Relaxed structures: Na3InP2O8

In Na3InP2O8, one O atom in 24 (site 3 of 3) was replaced by N or Se. All runs used one cell of 42 atoms, in which the atoms and the lattice relaxed.

Na3InP2O8 (C2/m), relaxed in HISS:
{"group": "C2/m", "cell": {"a": 8.623, "b": 5.457, "c": 7.018, "beta": 90.38}, "sites": [["In", "2c", 0, 0, 0.5], ["Na", "2a", 0, 0, 0], ["Na", "4i", 0.1889, 0.5, 0.2156], ["O", "4i", 0.2425, 0, 0.4532], ["O", "4i", 0.2487, 0.5, 0.9014], ["O", "8j", 0.047, 0.2714, 0.7175], ["P", "4i", 0.1537, 0.5, 0.722]]}

N substituting for O (site 3 of 3) in Na3InP2O8 (C2/m), 1 in 24, spin-polarized, relaxed in HSE06:
42
Lattice="-8.7017 -0.0208 0.0412 4.2899 -2.792 7.0539 -0.0413 5.4541 7.0161" pbc="T T T"
Na -0.043 0.003 0.026
O -6.549 -0.021 0.729
Na -2.738 -0.03 1.54
P -5.713 -0.043 1.983
O -4.775 1.206 2.01
O -0.428 1.464 1.981
O -6.6 -0.052 3.239
In -0.005 -0.034 3.521
O -2.113 0.002 3.853
O -6.479 2.693 3.86
O 0.373 1.48 5.039
O 0.401 -1.493 5.099
N -4.105 -1.249 5.084
P -3.03 -0.002 5.082
O -3.897 1.287 5.093
P -7.372 2.694 5.11
Na -1.641 2.823 5.513
Na -6.07 0.073 5.626
O -2.231 -0.166 6.352
O -6.539 2.63 6.365
Na -0.058 -0.058 7.059
Na -4.377 2.743 7.056
O -2.206 2.649 7.716
O 2.103 -0.063 7.77
Na 1.585 2.666 8.54
Na -2.801 -0.097 8.583
P 2.938 -0.07 9.024
O -0.467 1.405 9.009
P -1.397 2.661 8.988
O -0.469 3.919 9.01
O -4.838 4.15 9.003
O -4.828 1.16 9.082
O -2.299 2.661 10.226
O 2.041 -0.069 10.268
In -0.078 -0.057 10.566
In -4.429 2.665 10.596
O 2.135 2.653 10.873
O 0.26 1.454 12.074
P 1.24 2.672 12.117
O -3.976 1.176 12.169
Na -1.713 2.683 12.58
O 2.041 2.585 13.39

N substituting for O (site 3 of 3) in Na3InP2O8 (C2/m), 1 in 24, spin-polarized, relaxed in PBEsol:
42
Lattice="-8.7011 -0.0109 0.0346 4.2981 -2.7881 7.0488 -0.0422 5.4416 7.0097" pbc="T T T"
O -6.562 -0.019 0.725
Na -2.732 -0.011 1.533
P -5.708 -0.034 1.98
O -4.764 1.227 1.987
O -0.407 1.462 1.971
O -6.58 -0.048 3.259
In -0.001 -0.034 3.514
O -2.121 0.006 3.818
O -6.494 2.688 3.825
O 0.392 -1.479 5.111
N -4.109 -1.255 5.093
P -3.043 -0.014 5.058
O -3.9 1.299 5.101
O 0.357 1.461 5.053
P -7.371 2.69 5.1
Na -1.639 2.825 5.509
Na -6.063 0.068 5.616
O -2.228 -0.183 6.339
O -6.519 2.621 6.355
Na -4.373 2.743 7.049
Na 4.259 -2.765 7.066
Na -0.051 -0.052 7.051
O -2.212 2.618 7.701
O 2.097 -0.072 7.766
Na 1.595 2.673 8.528
Na -2.795 -0.073 8.574
P 2.947 -0.066 9.022
O -0.435 1.401 8.988
P -1.388 2.655 8.976
O -0.461 3.93 8.971
O -4.817 4.143 8.977
O -4.815 1.188 9.054
O -2.277 2.654 10.235
O 2.063 -0.068 10.289
In -0.069 -0.052 10.555
In -4.424 2.675 10.591
O 2.122 2.646 10.84
O 0.248 1.44 12.082
P 1.24 2.665 12.106
O -3.975 1.186 12.172
Na -1.724 2.68 12.565
O 2.059 2.575 13.381

N substituting for O (site 3 of 3) in Na3InP2O8 (C2/m), 1 in 24, spin-polarized, relaxed in r2SCAN:
42
Lattice="-8.667 -0.0157 0.0298 4.2835 -2.7831 7.025 -0.0352 5.441 6.9854" pbc="T T T"
Na -0.043 0.008 0.024
O -6.536 -0.031 0.723
Na -2.713 -0.014 1.526
P -5.68 -0.04 1.967
O -4.746 1.218 1.974
O -0.401 1.462 1.962
O -6.546 -0.051 3.241
In 0.001 -0.033 3.504
O -2.117 0.006 3.81
O -6.471 2.686 3.814
O 0.357 1.471 5.035
O 0.395 -1.482 5.094
N -4.097 -1.245 5.071
P -3.023 -0.004 5.052
O -3.883 1.295 5.083
P -7.346 2.69 5.081
Na -1.641 2.824 5.491
Na -6.047 0.09 5.591
O -2.206 -0.178 6.315
O -6.496 2.62 6.327
Na -0.047 -0.048 7.024
Na -4.352 2.743 7.018
O 2.094 -0.077 7.736
O -2.2 2.625 7.679
Na -2.767 -0.079 8.535
Na 1.6 2.672 8.5
P -1.373 2.656 8.942
O -0.451 3.923 8.944
O -4.786 4.144 8.944
P 2.946 -0.067 8.981
O -4.79 1.177 9.008
O -0.43 1.406 8.956
O 2.067 -0.064 10.242
O -2.257 2.656 10.197
In -0.063 -0.052 10.516
In -4.399 2.665 10.542
O 2.119 2.648 10.807
O 0.253 1.448 12.035
O -3.956 1.185 12.124
P 1.241 2.665 12.066
Na -1.708 2.69 12.524
O 2.058 2.568 13.332

N substituting for O (site 3 of 3) in Na3InP2O8 (C2/m), 1 in 24, spin-polarized, relaxed in r2SCAN+D3(BJ)-ATM:
42
Lattice="-8.6327 -0.0135 0.0223 4.2732 -2.7736 6.9963 -0.0305 5.4257 6.9553" pbc="T T T"
Na -0.043 0.012 0.024
O -6.514 -0.042 0.715
Na -2.696 -0.003 1.513
O -4.724 1.222 1.949
O -0.385 1.459 1.948
P -5.651 -0.039 1.952
O -6.508 -0.05 3.23
In 0.004 -0.033 3.488
O -2.113 0.006 3.783
O -6.451 2.679 3.784
P -3.012 -0.004 5.028
O 0.346 1.466 5.02
O 0.395 -1.474 5.081
N -4.088 -1.24 5.051
O -3.867 1.297 5.067
P -7.318 2.683 5.055
Na -1.635 2.82 5.469
Na -6.021 0.102 5.563
O -2.189 -0.186 6.285
O -6.461 2.606 6.295
Na -0.042 -0.04 6.991
Na -4.329 2.741 6.983
O -2.19 2.606 7.643
O 2.088 -0.088 7.701
Na -2.744 -0.066 8.49
Na 1.605 2.674 8.461
P 2.946 -0.067 8.94
O -4.761 1.183 8.949
O -0.408 1.405 8.911
P -1.357 2.649 8.9
O -0.441 3.919 8.892
O -4.746 4.135 8.897
O 2.076 -0.063 10.205
O -2.233 2.649 10.159
In -0.053 -0.05 10.468
In -4.374 2.659 10.491
O 2.112 2.641 10.753
O 0.251 1.444 11.988
P 1.241 2.657 12.016
O -3.934 1.189 12.077
Na -1.697 2.692 12.47
O 2.064 2.552 13.276

N substituting for O (site 3 of 3) in Na3InP2O8 (C2/m), 1 in 24, spin-polarized, relaxed in HISS:
42
Lattice="-8.6565 -0.0249 0.0442 4.2636 -2.7778 7.0151 -0.0411 5.4291 6.9786" pbc="T T T"
Na -0.043 -0.004 0.028
O -6.511 -0.016 0.728
Na -2.719 -0.043 1.534
P -5.682 -0.047 1.977
O -4.746 1.191 2.015
O -0.431 1.453 1.977
O -6.572 -0.053 3.219
In -0.008 -0.033 3.504
O -2.099 0.002 3.841
O -6.441 2.681 3.845
N -4.084 -1.243 5.049
O 0.373 1.478 5.002
O 0.398 -1.487 5.063
P -3.015 0.003 5.061
O -3.881 1.279 5.059
P -7.338 2.682 5.081
Na -1.641 2.804 5.485
Na -6.047 0.069 5.595
O -2.22 -0.152 6.322
O -6.514 2.624 6.332
Na -0.059 -0.061 7.023
Na -4.357 2.722 7.018
O 2.094 -0.056 7.727
O -2.194 2.65 7.68
Na -2.782 -0.108 8.537
Na 1.579 2.644 8.495
P -1.39 2.649 8.946
P 2.922 -0.071 8.975
O -4.802 1.145 9.044
O -0.475 1.396 8.969
O -0.464 3.894 8.978
O -4.82 4.124 8.963
O 2.022 -0.066 10.206
O -2.296 2.649 10.171
In -0.081 -0.06 10.51
In -4.41 2.647 10.537
O 2.127 2.643 10.818
O 0.259 1.45 12
P 1.23 2.661 12.048
O -3.963 1.169 12.092
Na -1.708 2.668 12.514
O 2.025 2.578 13.316

Se substituting for O (site 3 of 3) in Na3InP2O8 (C2/m), 1 in 24, relaxed in HSE06:
42
Lattice="-8.772 -0.1075 0.0136 4.3198 -2.8457 7.1669 0.0361 5.5204 7.0652" pbc="T T T"
O -6.489 0.042 0.698
Na -2.735 -0.181 1.53
P -5.715 -0.118 1.99
O -0.489 1.393 1.979
O -4.706 1.077 2.104
O -6.66 -0.122 3.197
In 0.031 -0.071 3.577
O -6.465 2.661 3.843
O -2.073 -0.01 3.938
O 0.48 1.477 5.024
O -3.756 1.492 5.14
P -7.405 2.652 5.059
O 0.459 -1.509 5.18
P -2.868 0.226 5.222
Se -4.261 -1.415 5.556
Na -1.6 2.841 5.587
Na -6.341 0.207 5.705
O -6.611 2.655 6.356
O -2.009 0.284 6.452
Na -4.346 2.859 7.022
Na -0.026 -0.306 7.233
Na 0.057 5.048 7.262
O -2.143 2.871 7.834
O 2.113 -0.059 7.895
Na -2.84 -0.355 8.585
Na 1.626 2.445 8.609
O -4.845 4.082 9.025
P 2.976 -0.151 9.131
O -4.805 0.961 9.144
O -0.527 1.336 9.061
P -1.368 2.654 9.107
O -0.336 3.833 9.234
O -2.309 2.633 10.319
O 2.086 -0.091 10.379
In -4.462 2.525 10.579
In -0.04 -0.081 10.654
O 2.167 2.642 10.915
O 0.245 1.516 12.098
O -4.04 1.02 12.182
P 1.301 2.669 12.183
Na -1.708 2.615 12.648
O 2.105 2.477 13.448

Se substituting for O (site 3 of 3) in Na3InP2O8 (C2/m), 1 in 24, relaxed in PBEsol:
42
Lattice="-8.761 -0.0891 0.0002 4.3313 -2.845 7.1447 0.0352 5.5199 7.0443" pbc="T T T"
O -6.522 0.051 0.702
Na -2.729 -0.151 1.512
P -5.708 -0.101 1.983
O -0.466 1.391 1.963
O -4.692 1.107 2.061
O -6.62 -0.105 3.231
In 0.038 -0.067 3.572
O -6.482 2.67 3.788
O -2.086 -0.006 3.885
P -7.403 2.67 5.032
O -3.8 1.483 5.113
O 0.475 1.457 5.051
O 0.443 -1.511 5.18
P -2.876 0.224 5.188
Se -4.254 -1.434 5.558
Na -6.267 0.264 5.649
Na -1.611 2.829 5.561
O -6.584 2.696 6.326
O -2.002 0.318 6.42
Na -4.334 2.854 7.003
Na -0.005 -0.261 7.178
Na 0.052 5.006 7.243
O -2.142 2.901 7.806
O 2.125 -0.058 7.854
Na -2.811 -0.337 8.55
Na 1.641 2.453 8.577
O -0.513 1.332 9.002
O -4.821 4.096 8.975
P 2.997 -0.145 9.098
O -4.767 0.997 9.079
P -1.355 2.663 9.082
O -0.297 3.835 9.208
O -2.281 2.637 10.317
O 2.113 -0.085 10.366
In -4.449 2.548 10.539
In -0.028 -0.069 10.607
O 2.155 2.649 10.847
O -4.05 1.034 12.141
O 0.257 1.496 12.084
P 1.312 2.671 12.143
Na -1.689 2.618 12.621
O 2.146 2.487 13.403

Se substituting for O (site 3 of 3) in Na3InP2O8 (C2/m), 1 in 24, relaxed in r2SCAN:
42
Lattice="-8.733 -0.0956 -0.0013 4.3165 -2.8456 7.1225 0.0403 5.5164 7.0172" pbc="T T T"
O -6.493 0.038 0.699
Na -2.713 -0.165 1.514
P -5.684 -0.109 1.974
O -0.464 1.392 1.956
O -4.676 1.095 2.054
O -6.596 -0.11 3.211
In 0.039 -0.071 3.56
O -6.462 2.664 3.779
O -2.082 -0.003 3.877
O 0.472 1.465 5.027
P -7.382 2.664 5.013
O -3.781 1.481 5.095
O 0.437 -1.52 5.163
P -2.864 0.228 5.175
Se -4.233 -1.425 5.545
Na -1.61 2.827 5.542
Na -6.25 0.27 5.63
O -6.566 2.689 6.3
O -1.986 0.321 6.394
Na -4.317 2.858 6.973
Na 0 -0.27 7.155
Na 0.047 5.007 7.21
O 2.12 -0.061 7.828
O -2.131 2.892 7.779
Na -2.797 -0.356 8.511
Na 1.644 2.444 8.547
O -4.798 4.091 8.948
O -4.749 0.981 9.044
O -0.505 1.332 8.969
P -1.342 2.655 9.044
P 2.993 -0.149 9.062
O -0.296 3.825 9.172
O 2.113 -0.086 10.322
O -2.265 2.628 10.272
In -4.428 2.535 10.501
In -0.025 -0.076 10.567
O 2.155 2.646 10.825
O 0.256 1.495 12.034
O -4.036 1.022 12.096
P 1.304 2.663 12.107
Na -1.685 2.604 12.576
O 2.124 2.473 13.365

Se substituting for O (site 3 of 3) in Na3InP2O8 (C2/m), 1 in 24, relaxed in r2SCAN+D3(BJ)-ATM:
42
Lattice="-8.6944 -0.0891 -0.0113 4.3076 -2.8384 7.0851 0.0442 5.5055 6.9793" pbc="T T T"
O -6.479 0.036 0.693
Na -2.695 -0.149 1.498
O -0.449 1.392 1.942
P -5.654 -0.104 1.957
O -4.652 1.105 2.021
O -6.551 -0.104 3.205
In 0.044 -0.07 3.544
O -6.443 2.66 3.742
O -2.079 0 3.841
O 0.472 1.454 5.021
P -7.355 2.665 4.98
O 0.422 -1.524 5.14
P -2.857 0.227 5.141
O -3.788 1.469 5.061
Se -4.21 -1.429 5.526
Na -1.613 2.815 5.509
Na -6.181 0.308 5.582
O -6.532 2.709 6.261
O -1.974 0.339 6.354
Na -4.291 2.851 6.935
Na 0.015 -0.246 7.096
Na 0.047 4.971 7.166
O -2.116 2.9 7.734
O 2.124 -0.059 7.776
Na -2.766 -0.356 8.453
Na 1.651 2.443 8.499
O -0.488 1.331 8.906
O -4.759 4.091 8.889
P 2.999 -0.145 9.007
O -4.708 0.994 8.971
P -1.322 2.655 8.993
O -0.272 3.818 9.123
O -2.237 2.622 10.225
O 2.123 -0.08 10.269
In -4.397 2.539 10.437
In -0.014 -0.071 10.499
O 2.149 2.645 10.76
O -4.027 1.021 12.021
O 0.267 1.482 11.979
P 1.305 2.658 12.045
Na -1.664 2.597 12.514
O 2.132 2.475 13.298

Se substituting for O (site 3 of 3) in Na3InP2O8 (C2/m), 1 in 24, relaxed in HISS:
42
Lattice="-8.727 -0.1124 0.0233 4.2879 -2.8361 7.1311 0.0315 5.4856 7.0261" pbc="T T T"
O -6.438 0.04 0.696
Na -2.713 -0.193 1.527
P -5.684 -0.126 1.99
O -0.494 1.377 1.973
O -4.68 1.058 2.118
O -6.642 -0.128 3.174
In 0.02 -0.073 3.557
O -6.425 2.643 3.834
O -2.064 -0.018 3.929
O 0.467 1.48 4.973
P -7.372 2.635 5.032
O 0.463 -1.498 5.148
O -3.728 1.487 5.115
P -2.858 0.222 5.203
Se -4.251 -1.398 5.533
Na -1.596 2.828 5.562
Na -6.351 0.184 5.694
O -6.591 2.629 6.327
O -1.999 0.275 6.423
Na -4.332 2.833 6.988
Na -0.042 -0.337 7.216
Na 0.053 5.029 7.225
O -2.139 2.845 7.798
O 2.089 -0.066 7.861
Na -2.833 -0.364 8.543
Na 1.611 2.419 8.56
O -0.537 1.317 9.027
O -4.831 4.043 8.995
P 2.951 -0.161 9.088
O -4.79 0.934 9.117
P -1.37 2.626 9.064
O -0.348 3.799 9.196
O 2.062 -0.101 10.326
O -2.314 2.606 10.263
In -4.446 2.501 10.531
In -0.048 -0.093 10.607
O 2.157 2.619 10.863
O 0.235 1.508 12.023
O -4.022 1.013 12.116
P 1.286 2.649 12.117
Na -1.718 2.584 12.583
O 2.082 2.454 13.377
